Relaxed structures from a DFT study of Sb on B's site in BN (F-43m)

They can include metastable forms, forms that only their symmetry keeps from distorting, and reference structures, such as a clean host or a free molecule. Many lattices were held, and may come from another functional.

A supercell with the defect (31 B, 32 N and 1 Sb atoms, charge +2), relaxed in r2SCAN:
64
Lattice="0 7.2267 0 -7.2267 0 0 0 0 7.2267" pbc="T T T"
B -3.614 0 0
Sb 0 0 0
B -5.348 1.878 0.006
B -3.614 3.613 0
B 0 3.613 0
B -1.879 5.348 0.006
N -2.711 0.902 0.903
N -4.49 2.737 0.908
N -0.903 2.711 0.903
N -6.324 4.516 0.903
N -2.738 4.489 0.908
N -4.516 6.324 0.903
N -6.152 1.074 1.075
N -1.075 6.152 1.075
B -3.606 1.818 1.819
B -5.409 3.621 1.819
B -1.819 3.605 1.819
B -3.621 5.408 1.819
B -5.348 0.005 1.879
B -7.222 1.878 1.879
B -0.006 5.348 1.879
B -1.879 7.221 1.879
N -4.49 0.907 2.738
N -0.903 0.902 2.711
N -6.319 2.737 2.738
N -2.711 2.711 2.711
N -4.516 4.516 2.711
N -0.908 4.489 2.738
N -6.324 6.324 2.711
N -2.738 6.319 2.738
B -3.614 0 3.614
B 0 0 3.614
B -5.409 1.818 3.622
B -1.819 1.818 3.606
B -3.614 3.613 3.614
B 0 3.613 3.614
B -5.409 5.408 3.606
B -1.819 5.408 3.622
N -6.324 0.902 4.516
N -2.738 0.907 4.49
N -4.516 2.711 4.516
N -0.908 2.737 4.49
N -6.319 4.489 4.49
N -2.711 4.516 4.516
N -4.49 6.319 4.49
N -0.903 6.324 4.516
B -1.879 0.005 5.349
B -0.006 1.878 5.349
B -7.222 5.348 5.349
B -5.348 7.221 5.349
B -3.621 1.818 5.409
B -5.409 3.605 5.409
B -1.819 3.621 5.409
B -3.606 5.408 5.409
N -1.075 1.074 6.153
N -6.152 6.152 6.153
N -4.516 0.902 6.324
N -6.324 2.711 6.324
N -2.738 2.737 6.319
N -4.49 4.489 6.319
N -0.903 4.516 6.324
N -2.711 6.324 6.324
B -1.879 1.878 7.222
B -5.348 5.348 7.222

A supercell with the defect (107 B, 108 N and 1 Sb atoms, charge +2), relaxed in r2SCAN:
216
Lattice="0 10.84 0 -10.84 0 0 0 0 10.84" pbc="T T T"
B -7.208 0 0
B -3.632 0 0
Sb -0.001 -0.001 0.001
B -5.42 1.813 0
B -8.951 1.889 0.003
B -7.202 3.638 0
B -3.637 3.638 0
B 0 3.632 0
B -9.027 5.42 0
B -5.42 5.42 0
B -1.813 5.42 0
B -7.202 7.203 0
B -3.638 7.202 0
B 0 7.208 0
B -5.42 9.027 0
B -1.889 8.951 0.003
N -6.321 0.905 0.905
N -2.716 0.904 0.904
N -8.091 2.749 0.909
N -4.521 2.715 0.906
N -0.904 2.715 0.904
N -9.935 4.519 0.905
N -6.315 4.525 0.905
N -2.715 4.521 0.906
N -8.125 6.319 0.906
N -4.525 6.315 0.905
N -0.905 6.32 0.905
N -9.936 8.124 0.904
N -6.319 8.125 0.906
N -2.75 8.09 0.909
N -8.125 9.936 0.904
N -4.52 9.935 0.905
N -9.762 1.078 1.078
N -1.079 9.761 1.079
B -5.42 0 1.813
B -7.2 1.819 1.819
B -3.629 1.819 1.819
B -9.021 3.64 1.819
B -5.418 3.621 1.812
B -1.819 3.629 1.819
B -7.219 5.422 1.812
B -3.621 5.418 1.812
B 0 5.42 1.813
B -9.021 7.211 1.819
B -5.422 7.219 1.812
B -1.819 7.199 1.819
B -7.211 9.021 1.819
B -3.641 9.021 1.819
B -8.951 0.003 1.889
B -10.837 1.889 1.889
B -0.003 8.951 1.889
B -1.889 10.837 1.889
N -8.091 0.908 2.75
N -4.521 0.906 2.715
N -0.904 0.904 2.716
N -9.932 2.749 2.75
N -6.316 2.716 2.716
N -2.713 2.713 2.713
N -8.124 4.524 2.716
N -4.518 4.517 2.713
N -0.906 4.521 2.715
N -9.934 6.319 2.715
N -6.323 6.322 2.713
N -2.716 6.316 2.716
N -8.127 8.127 2.713
N -4.524 8.124 2.716
N -0.909 8.09 2.75
N -9.936 9.936 2.716
N -6.319 9.934 2.715
N -2.75 9.931 2.75
B -7.202 0 3.637
B -3.638 0 3.638
B 0 0 3.632
B -9.021 1.819 3.64
B -5.418 1.812 3.62
B -1.819 1.819 3.629
B -7.221 3.619 3.619
B -3.619 3.619 3.619
B 0 3.638 3.637
B -9.028 5.422 3.62
B -5.42 5.42 3.617
B -1.812 5.418 3.621
B -7.221 7.221 3.619
B -3.619 7.221 3.619
B 0 7.202 3.638
B -9.021 9.021 3.629
B -5.422 9.028 3.621
B -1.819 9.021 3.641
N -9.935 0.905 4.52
N -6.315 0.905 4.525
N -2.715 0.906 4.521
N -8.124 2.716 4.524
N -4.518 2.713 4.518
N -0.906 2.715 4.521
N -9.935 4.525 4.525
N -6.322 4.518 4.518
N -2.713 4.517 4.518
N -8.127 6.322 4.518
N -4.518 6.322 4.518
N -0.905 6.315 4.525
N -9.934 8.125 4.521
N -6.323 8.127 4.518
N -2.716 8.124 4.524
N -8.125 9.934 4.521
N -4.525 9.935 4.525
N -0.905 9.935 4.52
B -9.027 0 5.42
B -5.42 0 5.42
B -1.813 0 5.42
B -7.219 1.812 5.421
B -3.62 1.812 5.418
B 0 1.813 5.42
B -9.028 3.621 5.421
B -5.42 3.617 5.42
B -1.812 3.621 5.418
B -7.223 5.42 5.42
B -3.617 5.42 5.42
B 0 5.42 5.42
B -9.028 7.22 5.418
B -5.42 7.223 5.42
B -1.812 7.219 5.422
B -7.219 9.028 5.418
B -3.621 9.028 5.422
B 0 9.027 5.42
N -8.125 0.906 6.319
N -4.525 0.905 6.315
N -0.905 0.905 6.321
N -9.934 2.715 6.319
N -6.322 2.713 6.322
N -2.716 2.716 6.316
N -8.127 4.518 6.322
N -4.518 4.518 6.322
N -0.905 4.525 6.315
N -9.935 6.315 6.315
N -6.322 6.322 6.322
N -2.713 6.322 6.323
N -8.124 8.124 6.316
N -4.518 8.127 6.323
N -0.906 8.125 6.319
N -9.935 9.935 6.321
N -6.315 9.935 6.315
N -2.715 9.934 6.319
B -7.202 0 7.202
B -3.637 0 7.202
B 0 0 7.208
B -9.021 1.819 7.211
B -5.421 1.812 7.219
B -1.819 1.819 7.2
B -7.221 3.619 7.221
B -3.619 3.619 7.221
B 0 3.638 7.202
B -9.028 5.419 7.219
B -5.42 5.42 7.223
B -1.812 5.422 7.219
B -7.221 7.221 7.221
B -3.619 7.221 7.221
B 0 7.203 7.202
B -9.021 9.021 7.2
B -5.418 9.028 7.219
B -1.819 9.021 7.211
N -9.936 0.904 8.124
N -6.319 0.906 8.125
N -2.75 0.908 8.091
N -8.127 2.713 8.127
N -4.524 2.716 8.124
N -0.909 2.749 8.091
N -9.934 4.521 8.125
N -6.322 4.518 8.127
N -2.716 4.524 8.124
N -8.124 6.316 8.124
N -4.518 6.322 8.127
N -0.906 6.319 8.125
N -9.932 8.09 8.091
N -6.316 8.124 8.124
N -2.713 8.127 8.127
N -8.091 9.932 8.091
N -4.521 9.934 8.125
N -0.904 9.936 8.125
B -5.42 0 9.027
B -1.889 0.003 8.951
B -7.211 1.819 9.021
B -3.64 1.819 9.021
B -0.003 1.889 8.951
B -9.021 3.629 9.021
B -5.421 3.621 9.028
B -1.819 3.64 9.021
B -7.219 5.419 9.028
B -3.62 5.422 9.028
B 0 5.42 9.027
B -9.021 7.2 9.021
B -5.418 7.22 9.028
B -1.819 7.211 9.021
B -10.837 8.951 8.951
B -7.2 9.021 9.021
B -3.629 9.021 9.021
B -8.951 10.837 8.951
N -1.078 1.079 9.762
N -9.762 9.762 9.762
N -8.124 0.904 9.936
N -4.52 0.905 9.935
N -9.936 2.716 9.936
N -6.319 2.715 9.934
N -2.75 2.749 9.932
N -8.125 4.521 9.934
N -4.525 4.525 9.935
N -0.905 4.519 9.935
N -9.935 6.32 9.935
N -6.315 6.315 9.935
N -2.715 6.319 9.934
N -8.091 8.09 9.932
N -4.521 8.125 9.934
N -0.904 8.124 9.936
N -6.321 9.935 9.935
N -2.716 9.936 9.936
B -1.889 1.889 10.837
B -8.951 8.951 10.837

A supercell with the defect (31 B, 32 N and 1 Sb atoms, charge +2), relaxed in HSE06 with r2SCAN's correction to the forces for the k-mesh:
64
Lattice="0 7.1949 0 -7.1949 0 0 0 0 7.1949" pbc="T T T"
B -5.324 1.871 0.004
B -1.869 5.326 0.004
N -2.7 0.898 0.9
N -4.47 2.725 0.905
N -0.9 2.698 0.9
N -6.297 4.495 0.9
N -2.726 4.468 0.905
N -4.497 6.295 0.9
N -6.126 1.069 1.071
N -1.07 6.125 1.07
B -3.589 1.811 1.809
B -5.384 3.606 1.809
B -1.809 3.591 1.809
B -3.604 5.386 1.809
B -5.324 0.006 1.869
B -7.189 1.871 1.869
B -0.004 5.326 1.869
B -1.869 7.191 1.869
N -4.47 0.903 2.726
N -0.9 0.898 2.7
N -6.292 2.725 2.726
N -2.7 2.698 2.7
N -4.497 4.495 2.7
N -0.905 4.468 2.726
N -6.297 6.295 2.7
N -2.726 6.29 2.726
B -7.194 0.001 3.597
B -3.596 0.001 3.596
B -5.384 1.811 3.604
B -1.809 1.811 3.589
B -7.194 3.598 3.596
B -3.596 3.598 3.596
B -5.384 5.386 3.589
B -1.809 5.386 3.604
N -6.297 0.898 4.497
N -2.726 0.903 4.47
N -4.497 2.698 4.497
N -0.905 2.725 4.47
N -6.292 4.468 4.47
N -2.7 4.495 4.497
N -4.47 6.29 4.47
N -0.9 6.295 4.497
B -1.869 0.006 5.324
B -0.004 1.871 5.324
B -7.189 5.326 5.324
B -5.324 7.191 5.324
B -3.604 1.811 5.384
B -5.384 3.591 5.384
B -1.809 3.606 5.384
B -3.589 5.386 5.384
N -1.071 1.069 6.126
N -6.126 6.124 6.126
N -4.497 0.898 6.297
N -6.297 2.698 6.297
N -2.726 2.725 6.292
N -4.47 4.468 6.292
N -0.9 4.495 6.297
N -2.7 6.295 6.297
Sb -7.194 0.001 7.194
B -3.597 0.001 7.194
B -1.869 1.871 7.189
B -7.194 3.598 7.194
B -3.596 3.598 7.194
B -5.324 5.326 7.189

A supercell with the defect (31 B, 32 N and 1 Sb atoms, charge +2), relaxed in PBEsol with r2SCAN's correction to the forces for the k-mesh:
64
Lattice="0 7.2134 0 -7.2134 0 0 0 0 7.2134" pbc="T T T"
Sb 0 0 0
B -5.338 1.876 0.002
B -1.874 5.34 0.003
N -2.706 0.9 0.902
N -4.481 2.732 0.908
N -0.902 2.704 0.902
N -6.314 4.507 0.902
N -2.735 4.479 0.908
N -4.509 6.312 0.902
N -6.135 1.078 1.079
N -1.081 6.133 1.081
B -3.598 1.816 1.814
B -5.398 3.615 1.814
B -1.814 3.6 1.814
B -3.614 5.399 1.814
B -5.338 0.005 1.873
B -7.208 1.876 1.873
B -0.003 5.34 1.874
B -1.874 7.21 1.874
N -4.481 0.906 2.734
N -0.902 0.9 2.706
N -6.308 2.732 2.734
N -2.707 2.705 2.707
N -4.509 4.506 2.707
N -0.908 4.479 2.735
N -6.314 6.312 2.706
N -2.735 6.305 2.735
B -7.212 0.001 3.606
B -3.606 0.001 3.606
B -5.397 1.816 3.613
B -1.814 1.816 3.598
B -7.212 3.608 3.606
B -3.606 3.608 3.606
B -5.398 5.4 3.598
B -1.814 5.399 3.614
N -6.313 0.9 4.509
N -2.734 0.906 4.481
N -4.508 2.705 4.508
N -0.908 2.732 4.481
N -6.308 4.479 4.481
N -2.707 4.506 4.509
N -4.481 6.306 4.481
N -0.902 6.312 4.509
B -1.873 0.005 5.338
B -0.002 1.876 5.338
B -7.208 5.34 5.338
B -5.338 7.211 5.338
B -3.613 1.816 5.397
B -5.397 3.6 5.397
B -1.814 3.615 5.398
B -3.598 5.4 5.398
N -1.079 1.078 6.135
N -6.135 6.135 6.135
N -4.509 0.9 6.313
N -6.313 2.705 6.313
N -2.734 2.732 6.308
N -4.481 4.479 6.308
N -0.902 4.507 6.314
N -2.706 6.312 6.314
B -3.606 0.001 7.212
B -1.873 1.876 7.208
B -7.212 3.608 7.212
B -3.606 3.608 7.212
B -5.338 5.34 7.208
